Relaxed structures from a DFT study of interstitial As in GeO2 (P3121)

They can include metastable forms and reference structures, such as a clean host or a free molecule. Learned potentials proposed many of the starting structures, and made any amorphous part.

A periodic cell (AsGe24O48, charge +2, atomic moments summing to 0.8 μB), relaxed in r2SCAN:
73
Lattice="-4.9875 -8.6387 0 -9.9751 0 0 0 0 -11.3487" pbc="T T T"
Ge -13.543 -6.427 -11.346
O -4.172 -4.832 -10.886
O -9.199 -4.666 -10.795
O -6.564 -0.367 -10.83
O -1.765 -0.342 -10.783
O -11.531 -3.068 -10.136
O -13.725 -7.466 -9.911
O -8.844 -7.249 -9.946
O -6.121 -3.027 -9.889
Ge -10.489 -4.391 -9.638
Ge -12.514 -8.637 -9.404
Ge -7.815 -8.565 -9.43
Ge -4.996 -4.389 -9.428
O -11.397 -5.716 -8.974
O -8.334 -1.52 -8.887
O -3.837 -1.264 -8.899
O -6.254 -5.471 -8.806
Ge -7.646 -3.235 -8.519
O -9.648 -3.532 -8.23
O -3.947 -3.951 -8.095
As -10.21 -1.719 -8.095
O -11.556 -8.282 -7.983
O -6.794 -8.156 -8.029
Ge -11.043 -6.668 -7.509
Ge -6.103 -6.637 -7.459
Ge -3.648 -2.319 -7.498
O -4.416 -6.94 -7.07
O -9.332 -6.689 -7.122
O -6.654 -2.913 -7.097
O -1.929 -2.413 -6.993
O -9.611 -1.55 -6.426
O -11.884 -6.016 -6.111
O -4.44 -1.702 -6.067
O -6.898 -5.967 -6.043
Ge -6.142 -2.03 -5.66
Ge -13.562 -6.278 -5.641
Ge -8.59 -6.172 -5.595
Ge -1.121 -1.82 -5.458
O -4.268 -4.717 -5.198
O -6.87 -0.486 -5.249
O -9.227 -4.605 -5.119
O -1.771 -0.266 -5.024
O -13.768 -7.343 -4.252
O -8.904 -7.279 -4.259
O -11.313 -2.999 -4.204
O -6.341 -3.046 -4.232
Ge -5.295 -4.393 -3.797
Ge -7.76 -0.06 -3.784
Ge -7.861 -8.571 -3.672
Ge -10.251 -4.328 -3.71
O -11.315 -5.655 -3.266
O -6.308 -5.732 -3.27
O -8.831 -1.369 -3.264
O -3.916 -1.297 -3.285
O -11.695 -8.342 -2.404
O -4.269 -4.016 -2.404
O -9.273 -3.971 -2.285
O -6.866 -8.269 -2.247
Ge -3.637 -2.443 -1.977
Ge -11.075 -6.766 -1.918
Ge -6.108 -6.733 -1.833
Ge -8.649 -2.391 -1.827
O -1.933 -2.563 -1.553
O -4.439 -7.076 -1.378
O -9.388 -6.942 -1.434
O -6.982 -2.664 -1.306
O -11.868 -6.145 -0.455
O -4.357 -1.845 -0.466
O -6.902 -5.994 -0.427
O -9.485 -1.719 -0.415
Ge -1.239 -1.885 -0.095
Ge -8.595 -6.237 -0.028
Ge -6.037 -1.945 -0.023

A periodic cell (AsGe54O108, charge -1), relaxed in r2SCAN:
163
Lattice="7.4813 -4.3193 -11.3487 0 8.6387 -11.3487 7.4813 4.3193 11.3487" pbc="T T T"
O 8.084 5.706 -18.211
O 8.04 2.597 -17.481
Ge 6.369 2.339 -16.99
O 5.737 3.887 -16.462
O 6.18 1.304 -15.572
O 8.812 5.716 -15.472
Ge 7.227 -0.027 -15.118
Ge 4.681 4.279 -15.103
Ge 9.798 4.31 -15.105
O 8.742 2.968 -14.699
O 11.224 7.257 -14.69
O 6.145 7.394 -14.544
O 8.255 0.361 -13.736
O 10.848 4.631 -13.724
O 5.684 4.725 -13.722
Ge 8.884 1.937 -13.273
Ge 11.405 6.24 -13.255
Ge 6.331 6.278 -13.197
O 5.554 1.72 -12.726
O 3.028 6.038 -12.734
O 7.998 5.991 -12.723
O 8.063 2.771 -11.957
O 10.523 6.929 -11.905
O 5.502 6.982 -11.804
Ge 11.362 2.421 -11.359
Ge 6.41 2.533 -11.407
Ge 8.866 6.745 -11.379
Ge 3.825 6.755 -11.335
Ge 13.841 6.811 -11.285
O 8.325 -0.281 -10.998
O 10.76 3.998 -10.872
O 5.685 4.072 -10.94
O 3.184 8.326 -10.865
O 8.11 8.273 -10.95
O 13.328 8.386 -10.747
O 11.185 1.352 -9.963
O 6.404 1.558 -9.96
O 8.69 -2.877 -9.926
O 3.656 5.712 -9.916
O 8.714 5.725 -9.946
O 13.654 5.686 -9.928
Ge 7.315 0.062 -9.579
Ge 4.726 4.382 -9.487
Ge 9.772 4.404 -9.46
Ge 7.23 8.657 -9.477
Ge 12.122 8.822 -9.473
Ge 2.206 8.706 -9.444
O 3.694 3.04 -8.999
O 8.717 3.082 -8.989
O 6.18 7.346 -8.952
O 11.2 7.344 -8.99
O 1.164 7.383 -8.938
As 5.472 -0.923 -8.491
O 8.372 0.405 -8.173
O 5.766 4.703 -8.095
O 10.775 4.741 -8.056
O 3.269 9.037 -8.072
O 8.268 9 -8.083
O 13.147 8.787 -7.941
Ge 3.825 2.005 -7.579
Ge 8.915 1.978 -7.631
Ge 1.369 6.287 -7.568
Ge 6.398 6.263 -7.577
Ge 11.423 6.321 -7.595
Ge 6.371 -2.699 -7.251
O 5.494 1.705 -7.081
O 10.583 1.77 -7.11
O 3.049 6.038 -7.094
O 8.07 6.018 -7.093
O 13.046 5.933 -7.027
O 10.539 -1.656 -6.189
O 8.047 2.61 -6.221
O 3.047 2.701 -6.158
O 5.563 6.93 -6.171
O 10.576 6.977 -6.172
O 13.049 2.641 -6.148
O 5.581 -2.153 -5.72
Ge 1.378 2.402 -5.682
Ge 6.384 2.386 -5.707
Ge 11.37 2.414 -5.671
Ge 3.885 6.711 -5.695
Ge 8.905 6.725 -5.702
Ge 3.837 -2.059 -5.556
Ge 8.909 -1.989 -5.616
O 8.147 -0.447 -5.239
O 0.748 3.965 -5.184
O 5.758 3.957 -5.214
O 10.736 3.97 -5.16
O 3.273 8.289 -5.205
O 8.224 8.279 -5.219
O 3.288 -0.439 -5.138
O 1.216 1.317 -4.302
O 6.202 1.327 -4.309
O 11.147 1.292 -4.326
O 3.697 5.647 -4.296
O 8.685 5.682 -4.295
O 6.201 9.978 -4.262
O 10.956 9.803 -4.221
Ge 2.236 -0.014 -3.781
Ge 7.236 -0.002 -3.786
Ge 12.214 0 -3.797
Ge 4.74 4.312 -3.816
Ge 9.7 4.34 -3.777
Ge 7.242 8.636 -3.795
O 13.692 2.934 -3.33
O 3.712 2.97 -3.326
O 8.603 3.038 -3.334
O 6.174 7.32 -3.317
O 11.154 7.251 -3.262
O 8.65 11.64 -3.279
O 13.203 0.349 -2.38
O 3.242 0.358 -2.38
O 8.32 0.386 -2.449
O 5.732 4.686 -2.404
O 10.687 4.678 -2.355
O 8.241 8.998 -2.385
Ge 3.903 1.919 -1.918
Ge 13.806 1.928 -1.877
Ge 8.899 1.976 -1.939
Ge 11.349 6.219 -1.851
Ge 6.356 6.257 -1.92
Ge 8.83 10.576 -1.874
O 10.591 1.94 -1.56
O 0.533 1.681 -1.403
O 5.571 1.677 -1.418
O 3.064 6.018 -1.4
O 8.036 6.038 -1.448
O 5.582 10.402 -1.353
O 12.954 2.69 -0.566
O 3.078 2.614 -0.525
O 8.053 2.61 -0.517
O 5.558 6.947 -0.505
O 10.52 6.923 -0.456
O 8.044 11.273 -0.46
Ge 1.396 2.414 -0.053
Ge 6.387 2.384 -0.017
Ge 8.827 6.722 -0.025
Ge 11.315 2.272 0.074
O 10.661 3.891 0.528
O 5.747 3.958 0.457
O 8.216 8.296 0.47
O 10.748 0.733 0.807
O 6.188 1.364 1.412
O 8.565 5.65 1.351
O 12.306 2.126 1.789
Ge 4.753 4.343 1.866
Ge 9.619 4.34 1.864
Ge 7.214 8.674 1.878
O 3.723 3.009 2.367
O 8.629 2.983 2.394
O 6.169 7.347 2.376
O 5.759 4.715 3.27
O 10.487 4.83 3.33
O 8.258 9.033 3.259
Ge 8.874 1.931 3.785
Ge 3.902 1.962 3.774
Ge 6.362 6.289 3.776
O 5.568 1.709 4.283
O 10.568 1.747 4.261
O 8.036 6.053 4.259
O 8.075 2.6 5.209
Ge 6.392 2.397 5.687
O 5.774 3.971 6.161

A periodic cell (AsGe54O108, charge +1), relaxed in r2SCAN:
163
Lattice="7.4813 -4.3193 -11.3487 0 8.6387 -11.3487 7.4813 4.3193 11.3487" pbc="T T T"
O 8.016 2.672 -17.543
Ge 6.339 2.432 -17.046
O 5.684 3.99 -16.559
O 6.144 1.397 -15.633
O 8.683 5.613 -15.636
Ge 9.73 4.263 -15.184
Ge 7.141 0.042 -15.128
Ge 4.671 4.321 -15.147
O 11.237 7.216 -14.788
O 8.683 2.95 -14.67
O 6.113 7.308 -14.609
O 10.75 4.62 -13.788
O 8.117 0.385 -13.693
O 5.69 4.674 -13.743
Ge 11.432 6.182 -13.363
Ge 8.821 1.93 -13.232
Ge 6.329 6.228 -13.227
O 5.53 1.717 -12.777
O 8.021 5.968 -12.804
O 3.053 6.022 -12.739
O 10.605 6.854 -11.955
O 8.011 2.666 -11.843
O 5.546 6.943 -11.81
Ge 8.658 -1.883 -11.467
Ge 8.944 6.613 -11.454
Ge 6.328 2.434 -11.378
Ge 3.867 6.707 -11.335
O 5.688 4 -10.891
O 8.402 8.219 -10.943
O 13.148 8.229 -10.901
O 8.125 -0.346 -10.798
O 10.724 3.814 -10.822
O 3.219 8.265 -10.808
O 8.257 -3.177 -10.318
O 6.082 1.408 -9.956
O 8.734 5.626 -10.005
O 13.596 5.607 -9.999
O 11.154 1.111 -9.943
O 3.692 5.688 -9.907
Ge 1.881 8.557 -9.697
Ge 4.706 4.322 -9.459
Ge 9.721 4.278 -9.452
Ge 12.175 8.61 -9.478
Ge 7.071 0.06 -9.431
Ge 7.557 8.507 -9.449
O 1.037 7.164 -9.067
O 11.141 7.276 -8.979
O 6.023 -1.265 -8.944
O 3.643 3.021 -8.944
O 8.607 3.013 -8.948
O 6.423 7.258 -8.939
As 9.848 -1.774 -8.258
O 2.576 9.406 -8.295
O 5.748 4.643 -8.065
O 8.543 8.951 -8.068
O 13.206 9.017 -8.1
Ge 5.063 9.617 -8.091
O 8.06 0.444 -8.01
O 10.728 4.65 -8.05
Ge 1.321 6.237 -7.582
Ge 11.353 6.227 -7.575
Ge 6.198 -2.339 -7.545
Ge 3.846 1.974 -7.535
Ge 8.774 1.984 -7.527
Ge 6.439 6.165 -7.54
O 7.898 -2.495 -7.068
O 10.459 1.695 -7.093
O 13.038 6.03 -7.109
O 3.02 6.071 -7.144
O 5.517 1.71 -7.042
O 8.089 5.901 -7.013
O 10.295 -1.645 -6.518
O 12.98 2.697 -6.17
O 5.537 6.918 -6.216
O 5.526 -1.688 -6.064
O 3.054 2.686 -6.121
O 7.993 2.658 -6.099
O 10.56 6.9 -6.144
Ge 11.316 2.375 -5.698
Ge 3.865 6.667 -5.71
Ge 3.831 -1.88 -5.603
Ge 8.772 -1.899 -5.622
Ge 1.379 2.442 -5.64
Ge 6.316 2.398 -5.626
Ge 8.899 6.652 -5.628
O 10.663 3.916 -5.164
O 5.67 3.965 -5.155
O 8.211 8.212 -5.2
O 3.25 8.253 -5.249
O 8.188 -0.334 -5.101
O 0.727 3.996 -5.139
O 3.361 -0.29 -5.032
O 11.158 1.241 -4.353
O 1.164 1.33 -4.293
O 3.645 5.641 -4.289
O 6.249 9.972 -4.331
O 11.077 9.953 -4.264
O 6.128 1.371 -4.199
O 8.671 5.634 -4.207
Ge 12.253 -0.039 -3.855
Ge 7.243 8.622 -3.779
Ge 7.14 0.015 -3.724
Ge 2.225 0.051 -3.725
Ge 4.677 4.32 -3.739
Ge 9.694 4.283 -3.737
O 13.5 3.065 -3.355
O 6.156 7.34 -3.251
O 11.119 7.301 -3.304
O 3.642 3.013 -3.172
O 8.641 2.961 -3.245
O 8.642 11.687 -3.239
O 13.171 0.374 -2.408
O 5.713 4.687 -2.36
O 10.722 4.662 -2.353
O 8.27 9.004 -2.395
O 8.174 0.335 -2.326
O 3.156 0.413 -2.267
Ge 13.731 1.984 -1.98
Ge 8.874 1.88 -1.872
Ge 6.362 6.248 -1.874
Ge 11.329 6.252 -1.899
Ge 8.861 10.579 -1.884
Ge 3.809 1.962 -1.759
O 0.496 1.902 -1.641
O 5.62 10.31 -1.494
O 10.56 1.693 -1.421
O 2.996 5.922 -1.371
O 8.036 6.014 -1.393
O 5.466 1.646 -1.236
O 13.013 2.604 -0.489
O 10.531 6.933 -0.476
O 8.036 11.258 -0.469
O 8.085 2.523 -0.426
O 2.924 2.606 -0.361
O 5.519 6.845 -0.441
Ge 11.336 2.382 0.015
Ge 3.85 6.561 0.037
Ge 8.857 6.702 0.013
Ge 6.343 11 -0.03
Ge 6.428 2.302 0.08
O 10.705 3.939 0.531
O 8.225 8.275 0.488
O 5.878 3.881 0.594
O 11.119 1.291 1.383
O 8.652 5.646 1.413
O 6.368 1.176 1.494
Ge 9.697 4.329 1.932
Ge 7.193 8.64 1.874
Ge 4.873 4.274 1.977
O 6.147 7.311 2.361
O 4.157 2.717 2.543
O 8.645 3.014 2.455
O 10.686 4.725 3.341
O 8.17 8.977 3.314
O 5.771 4.748 3.389
Ge 8.938 1.952 3.836
Ge 6.378 6.339 3.812
O 6.329 1.968 4.111
O 10.663 1.817 4.219
O 8.049 6.1 4.289
O 8.443 2.606 5.424
Ge 6.699 2.479 5.747
O 5.897 3.984 6.167

A periodic cell (AsGe54O108, charge +3), relaxed in r2SCAN:
163
Lattice="7.4813 -4.3193 -11.3487 0 8.6387 -11.3487 7.4813 4.3193 11.3487" pbc="T T T"
O 5.708 4.815 -19.242
O 8.106 2.637 -17.507
Ge 6.442 2.378 -17.024
O 5.761 3.938 -16.556
O 6.23 1.356 -15.602
O 8.716 5.596 -15.581
Ge 7.269 0.006 -15.181
Ge 4.741 4.265 -15.165
Ge 9.718 4.221 -15.132
O 6.16 7.204 -14.668
O 8.659 2.908 -14.643
O 11.174 7.255 -14.578
O 8.204 0.3 -13.714
O 5.672 4.627 -13.711
O 10.701 4.571 -13.691
Ge 8.845 1.868 -13.224
Ge 11.351 6.119 -13.237
Ge 6.331 6.191 -13.224
O 8.012 5.948 -12.738
O 3.04 6.048 -12.739
O 5.432 1.589 -12.607
O 7.999 2.601 -11.854
O 5.543 6.934 -11.835
O 10.511 6.874 -11.816
Ge 8.821 -1.923 -11.311
Ge 6.352 2.393 -11.297
Ge 11.311 2.38 -11.325
Ge 8.791 6.646 -11.328
Ge 3.862 6.738 -11.333
O 8.133 -0.361 -10.885
O 5.7 3.971 -10.887
O 10.668 3.961 -10.869
O 3.246 8.316 -10.859
O 8.239 8.261 -10.894
O 13.074 8.202 -10.776
O 8.679 -2.958 -9.891
O 6.181 1.378 -9.87
O 11.098 1.386 -9.876
O 3.692 5.689 -9.922
O 8.683 5.665 -9.877
O 13.628 5.71 -9.855
Ge 7.224 8.642 -9.492
Ge 7.232 0.044 -9.422
Ge 9.711 4.303 -9.428
Ge 4.742 4.362 -9.444
Ge 2.262 8.67 -9.431
O 3.725 3.01 -8.957
O 1.229 7.328 -8.954
O 6.211 -1.305 -8.925
O 8.653 3 -8.918
O 6.237 7.306 -8.942
O 11.011 7.442 -8.617
Ge 11.545 9.09 -8.449
O 8.346 9.031 -8.161
O 10.772 4.647 -8.052
O 5.798 4.684 -8.066
O 8.275 0.358 -8.035
O 3.292 9.002 -8.035
Ge 3.947 1.952 -7.562
Ge 1.449 6.261 -7.565
Ge 6.51 -2.288 -7.503
Ge 8.883 1.93 -7.533
Ge 6.427 6.239 -7.542
Ge 11.367 6.163 -7.425
O 5.609 1.682 -7.061
O 10.562 1.689 -7.055
O 3.118 5.998 -7.081
O 8.154 -2.625 -7.036
O 8.099 6.005 -7.015
O 13.071 5.982 -7.049
O 10.655 -1.735 -6.077
O 5.601 -1.596 -6.133
O 3.104 2.585 -6.146
O 8.087 2.602 -6.103
O 13.061 2.608 -6.122
O 5.607 6.926 -6.138
O 10.591 6.814 -5.978
Ge 3.96 -1.944 -5.663
Ge 1.421 2.372 -5.691
Ge 3.929 6.679 -5.667
Ge 8.977 -1.969 -5.605
Ge 11.397 2.324 -5.644
Ge 6.401 2.365 -5.64
Ge 8.878 6.699 -5.595
O 3.149 -0.457 -5.269
O 5.763 3.927 -5.152
O 0.804 3.951 -5.215
O 3.281 8.24 -5.169
O 8.283 -0.42 -5.143
O 10.783 3.887 -5.065
O 8.256 8.273 -5.14
O 11.137 9.864 -4.38
O 11.196 1.245 -4.259
O 1.185 1.308 -4.291
O 6.182 1.271 -4.265
O 3.706 5.634 -4.261
O 6.23 9.96 -4.246
O 8.724 5.685 -4.144
Ge 2.194 -0.051 -3.813
Ge 7.19 -0.091 -3.801
Ge 12.236 -0.105 -3.814
Ge 9.642 4.249 -3.798
Ge 4.718 4.282 -3.771
Ge 7.235 8.607 -3.731
O 13.653 3.008 -3.386
O 3.659 2.954 -3.312
O 8.469 3.051 -3.321
O 11.171 7.247 -3.323
O 6.182 7.279 -3.271
O 8.645 11.574 -3.312
O 3.217 0.319 -2.426
O 8.152 0.333 -2.365
O 13.215 0.348 -2.393
O 5.708 4.641 -2.352
O 10.75 4.649 -2.276
O 8.237 8.981 -2.323
Ge 13.873 1.946 -2.017
Ge 3.803 1.899 -1.907
Ge 8.557 1.971 -1.921
Ge 6.319 6.215 -1.863
Ge 8.841 10.572 -1.864
Ge 11.326 6.389 -1.817
O 10.28 2.003 -1.485
O 5.456 1.651 -1.352
O 3.027 5.958 -1.363
O 0.469 1.641 -1.313
O 7.993 5.989 -1.343
O 5.531 10.287 -1.349
Ge 11.2 3.391 -0.954
O 12.771 2.606 -0.739
O 2.983 2.627 -0.521
O 7.864 2.696 -0.493
O 5.5 6.937 -0.473
O 10.42 7.091 -0.508
O 8.004 11.312 -0.487
As 11.661 0.288 -0.143
Ge 6.208 2.418 0.046
Ge 8.756 6.802 0.019
Ge 6.368 10.986 0.044
O 5.604 3.99 0.52
O 10.828 4.288 0.469
O 8.12 8.362 0.494
O 11.109 1.129 1.319
O 8.65 5.757 1.446
O 6.181 1.358 1.46
Ge 9.756 4.468 1.873
Ge 4.656 4.372 1.96
Ge 7.187 8.685 1.965
O 8.816 3.027 2.269
O 3.67 3 2.449
O 6.16 7.34 2.43
O 5.736 4.699 3.316
O 10.789 4.704 3.271
O 8.263 9.018 3.317
Ge 8.836 1.995 3.676
Ge 3.941 1.918 3.817
Ge 6.389 6.257 3.804
O 10.63 1.608 4.114
O 5.634 1.672 4.263
O 8.069 6 4.262
O 8.132 2.599 5.155
Ge 6.447 2.337 5.679
O 5.819 3.907 6.17

A periodic cell (AsGe54O108, charge +5), relaxed in r2SCAN:
163
Lattice="7.4813 -4.3193 -11.3487 0 8.6387 -11.3487 7.4813 4.3193 11.3487" pbc="T T T"
O 7.943 2.666 -17.611
Ge 6.277 2.428 -17.048
O 5.702 4.019 -16.554
O 6.137 1.418 -15.605
O 3.629 5.702 -15.65
O 8.531 5.73 -15.604
Ge 4.687 4.373 -15.157
Ge 7.163 0.069 -15.137
Ge 9.621 4.469 -15.066
O 8.714 3.032 -14.703
O 11.211 7.312 -14.642
O 8.24 0.413 -13.777
O 10.82 4.708 -13.826
O 5.691 4.758 -13.74
Ge 8.878 1.968 -13.276
Ge 11.503 6.248 -13.266
Ge 6.465 6.237 -13.244
O 5.606 1.743 -12.79
O 8.154 5.973 -12.836
O 3.141 6.343 -12.703
O 8.08 2.659 -11.857
O 10.659 6.826 -11.826
O 5.739 6.964 -11.775
Ge 6.411 2.379 -11.356
Ge 8.994 6.545 -11.376
Ge 4.091 6.676 -11.292
O 8.362 8.121 -10.859
O 8.367 -0.458 -10.773
O 5.756 3.931 -10.808
O 13.228 8.179 -10.823
O 10.728 3.783 -10.732
O 3.684 8.49 -10.585
O 6.215 1.271 -9.993
O 8.65 5.505 -10.001
O 8.686 -3.122 -9.931
O 13.634 5.531 -9.93
O 3.745 5.666 -9.914
Ge 7.208 -0.075 -9.47
Ge 7.28 8.353 -9.518
Ge 12.137 8.517 -9.478
Ge 4.717 4.239 -9.423
Ge 9.655 4.188 -9.391
Ge 2.175 8.573 -9.266
O 6.145 -1.421 -9.063
O 1.282 7.108 -9.051
O 3.673 2.899 -8.955
O 6.098 7.187 -9.002
O 11.067 7.209 -8.998
O 8.54 2.918 -8.885
O 8.11 8.947 -8.085
O 13.101 8.933 -8.05
O 8.098 0.286 -7.983
O 5.636 4.614 -7.956
O 10.617 4.616 -7.98
O 3.267 8.777 -7.934
Ge 6.233 -2.441 -7.625
Ge 1.241 6.096 -7.561
Ge 11.268 6.195 -7.558
Ge 3.748 1.888 -7.502
Ge 8.71 1.86 -7.48
Ge 6.282 6.191 -7.526
O 7.904 -2.655 -7.075
O 12.945 5.996 -7.07
O 10.385 1.655 -7.014
O 2.91 5.892 -7.01
O 7.953 6.058 -7.046
O 5.373 1.596 -6.853
O 5.395 10.099 -6.75
Ge 3.712 9.738 -6.55
O 5.442 -1.675 -6.241
O 2.904 2.627 -6.158
O 12.907 2.58 -6.185
O 5.395 7.016 -6.228
O 10.47 6.983 -6.189
O 10.331 -1.761 -6.147
O 7.893 2.518 -6.028
Ge 3.779 -1.941 -5.747
Ge 8.618 -1.86 -5.688
Ge 1.219 2.397 -5.678
Ge 11.237 2.406 -5.661
Ge 3.759 6.681 -5.712
Ge 8.813 6.769 -5.662
Ge 6.207 2.496 -5.612
O 3.04 -0.39 -5.364
O 3.205 8.419 -5.276
O 8.048 -0.258 -5.2
O 0.641 3.99 -5.223
O 10.657 3.999 -5.202
O 5.651 4.083 -5.152
O 8.195 8.356 -5.195
O 8.614 5.717 -4.259
O 11.08 1.346 -4.246
O 1.148 1.38 -4.231
O 3.625 5.83 -4.186
O 6.31 10.101 -4.098
O 6.029 1.449 -3.956
Ge 2.167 0 -3.881
Ge 12.189 0.058 -3.787
Ge 9.704 4.423 -3.78
Ge 7.265 0.06 -3.665
Ge 4.709 4.53 -3.71
Ge 7.327 8.716 -3.694
O 13.641 3.029 -3.295
O 8.697 3.055 -3.265
O 11.14 7.376 -3.273
O 6.171 -1.202 -3.171
O 3.794 3.084 -3.238
O 6.233 7.418 -3.23
O 8.645 11.694 -3.219
O 3.482 0.288 -2.699
Ge 4.574 1.625 -2.719
O 13.287 0.356 -2.443
O 10.735 4.742 -2.385
O 5.777 4.773 -2.355
O 8.312 0.456 -2.332
O 8.429 9.035 -2.343
Ge 13.916 1.919 -1.961
Ge 9.147 1.97 -1.969
Ge 6.439 6.332 -1.857
Ge 11.406 6.295 -1.901
Ge 8.907 10.645 -1.824
O 0.634 1.649 -1.468
O 10.814 1.697 -1.517
O 3.08 6.035 -1.471
O 8.114 6.04 -1.432
O 5.672 10.273 -1.409
O 5.399 1.482 -1.08
O 3.048 2.179 -0.535
O 13.225 2.541 -0.452
O 8.515 2.649 -0.457
O 5.58 6.909 -0.426
O 10.616 6.944 -0.449
O 8.096 11.248 -0.387
Ge 1.324 2.274 0.001
Ge 11.544 2.307 -0.012
Ge 3.895 6.61 -0.015
Ge 8.934 6.693 -0.018
Ge 6.411 10.943 0.057
As 4.366 1.5 0.332
O 10.959 3.892 0.511
O 6.23 3.94 0.607
O 8.246 8.199 0.553
Ge 7.394 2.661 0.823
O 6.378 1.203 1.22
O 3.708 5.299 1.187
O 11.141 1.234 1.327
O 8.717 5.504 1.297
O 4.214 2.481 1.755
Ge 4.913 4.204 1.776
Ge 9.876 4.308 1.801
Ge 7.125 8.466 1.891
O 8.615 2.92 2.223
O 6.116 7.086 2.336
O 10.66 4.607 3.328
O 8.097 8.855 3.326
O 5.585 4.514 3.355
Ge 8.769 1.836 3.774
Ge 6.237 6.123 3.819
O 10.448 1.676 4.174
O 7.912 5.91 4.31
O 7.903 2.708 5.01
Ge 6.344 2.412 5.776
O 5.661 3.986 6.119

A periodic cell (AsGe54O108, atomic moments summing to 0.6 μB), relaxed in r2SCAN:
163
Lattice="7.4813 -4.3193 -11.3487 0 8.6387 -11.3487 7.4813 4.3193 11.3487" pbc="T T T"
O 8.059 2.73 -17.609
Ge 6.411 2.42 -17.084
O 5.731 3.971 -16.587
O 6.229 1.393 -15.653
O 8.549 5.506 -15.623
O 3.685 5.656 -15.625
Ge 4.732 4.315 -15.173
Ge 7.218 0.032 -15.14
Ge 9.737 4.301 -15.137
O 8.782 2.906 -14.693
O 6.168 7.31 -14.66
O 11.116 7.326 -14.648
O 5.742 4.672 -13.766
O 10.742 4.707 -13.757
O 8.238 0.345 -13.727
Ge 6.352 6.243 -13.258
Ge 8.899 1.899 -13.239
Ge 11.344 6.285 -13.24
O 5.542 1.712 -12.835
O 8.037 6.028 -12.785
O 3.073 6.071 -12.724
O 8.024 2.633 -11.888
O 10.506 6.99 -11.857
O 5.563 6.927 -11.838
Ge 6.341 2.412 -11.428
Ge 11.399 2.52 -11.376
Ge 8.827 6.755 -11.382
Ge 8.748 -2.022 -11.318
Ge 3.891 6.743 -11.309
O 10.659 4.067 -10.958
O 8.087 -0.43 -10.882
O 5.73 3.976 -10.899
O 8.179 8.323 -10.922
O 13.181 8.307 -10.922
O 3.368 8.32 -10.753
O 8.57 -3.166 -9.982
O 6.076 1.358 -10.031
O 8.643 5.729 -9.956
O 13.68 5.699 -9.981
O 11.35 1.58 -9.901
O 3.69 5.655 -9.928
Ge 7.091 0.035 -9.494
Ge 4.724 4.309 -9.484
Ge 9.698 4.391 -9.509
Ge 12.188 8.643 -9.503
Ge 7.206 8.689 -9.494
Ge 2.341 8.655 -9.34
O 1.244 7.238 -9.091
O 6.094 -1.315 -8.974
O 3.665 2.998 -8.98
O 8.637 3.069 -9.027
O 11.165 7.304 -9.006
O 6.151 7.369 -8.988
As 10.283 -1.022 -8.805
O 8.029 0.518 -8.071
O 5.75 4.691 -8.094
O 10.727 4.696 -8.106
O 8.257 9.008 -8.109
O 13.194 8.998 -8.093
O 3.095 8.152 -7.696
Ge 6.316 -2.39 -7.592
Ge 3.855 1.95 -7.571
Ge 8.768 2.047 -7.597
Ge 1.451 6.282 -7.614
Ge 6.362 6.271 -7.619
Ge 11.37 6.256 -7.596
O 8.006 -2.597 -7.112
O 5.537 1.741 -7.096
O 10.432 1.698 -7.116
O 8.028 6.039 -7.108
O 13.036 6.01 -7.099
Ge 3.779 9.616 -6.972
O 2.936 5.662 -6.852
O 5.499 9.942 -6.863
O 5.536 -1.704 -6.166
O 13.007 2.625 -6.239
O 7.99 2.728 -6.17
O 5.49 6.929 -6.229
O 10.534 6.958 -6.207
O 3.08 2.602 -6.126
O 10.485 -2.045 -6.041
Ge 11.336 2.39 -5.757
Ge 3.857 -1.915 -5.669
Ge 1.394 2.416 -5.661
Ge 6.324 2.43 -5.676
Ge 3.856 6.59 -5.68
Ge 8.864 6.729 -5.712
Ge 8.764 -2.018 -5.624
O 10.714 3.958 -5.251
O 8.253 -0.407 -5.166
O 3.251 -0.338 -5.186
O 0.746 3.978 -5.188
O 5.671 3.975 -5.152
O 3.354 8.273 -5.191
O 8.232 8.297 -5.219
O 11.154 1.332 -4.351
O 1.184 1.347 -4.266
O 6.171 1.335 -4.298
O 8.678 5.662 -4.316
O 3.758 5.737 -4.142
O 6.253 10.006 -4.147
Ge 2.234 0.023 -3.785
Ge 7.204 0.008 -3.792
Ge 12.17 -0.012 -3.848
Ge 9.711 4.319 -3.843
Ge 7.284 8.633 -3.764
Ge 4.724 4.33 -3.702
O 8.673 2.985 -3.349
O 13.631 3.032 -3.322
O 6.259 7.27 -3.348
O 11.152 7.313 -3.346
O 8.717 11.601 -3.348
O 3.649 3.027 -3.214
O 13.21 0.37 -2.476
O 3.224 0.376 -2.364
O 8.212 0.382 -2.398
O 10.717 4.682 -2.436
O 8.314 8.986 -2.376
O 5.78 4.681 -2.335
Ge 13.81 1.937 -1.946
Ge 8.855 1.951 -1.929
Ge 6.4 6.271 -1.9
Ge 11.338 6.253 -1.946
Ge 8.893 10.586 -1.912
Ge 3.823 1.94 -1.826
O 0.509 1.672 -1.434
O 5.508 1.724 -1.366
O 10.523 1.697 -1.437
O 8.066 6.036 -1.394
O 5.528 10.354 -1.406
O 3.071 5.993 -1.334
O 5.565 7.098 -0.587
O 8.035 11.325 -0.566
O 13 2.615 -0.529
O 8.046 2.668 -0.538
O 10.564 6.948 -0.519
O 2.957 2.586 -0.424
Ge 11.33 2.392 -0.026
Ge 6.379 2.462 -0.014
Ge 8.89 6.751 -0.006
Ge 6.382 11.069 -0.034
O 5.78 4.054 0.428
O 10.715 3.967 0.459
O 8.277 8.331 0.465
O 11.139 1.34 1.381
O 6.224 1.443 1.424
O 8.701 5.695 1.398
Ge 9.723 4.345 1.872
Ge 4.774 4.403 1.862
Ge 7.261 8.706 1.869
O 6.231 7.361 2.335
O 8.683 3.012 2.355
O 3.431 1.599 2.63
O 5.884 4.712 3.219
O 10.737 4.693 3.276
O 8.225 9.038 3.297
Ge 8.851 1.944 3.749
Ge 6.428 6.297 3.727
O 10.514 1.721 4.275
O 8.088 6.061 4.267
O 7.954 2.621 5.111
Ge 6.338 2.292 5.702
O 5.622 3.856 6.07
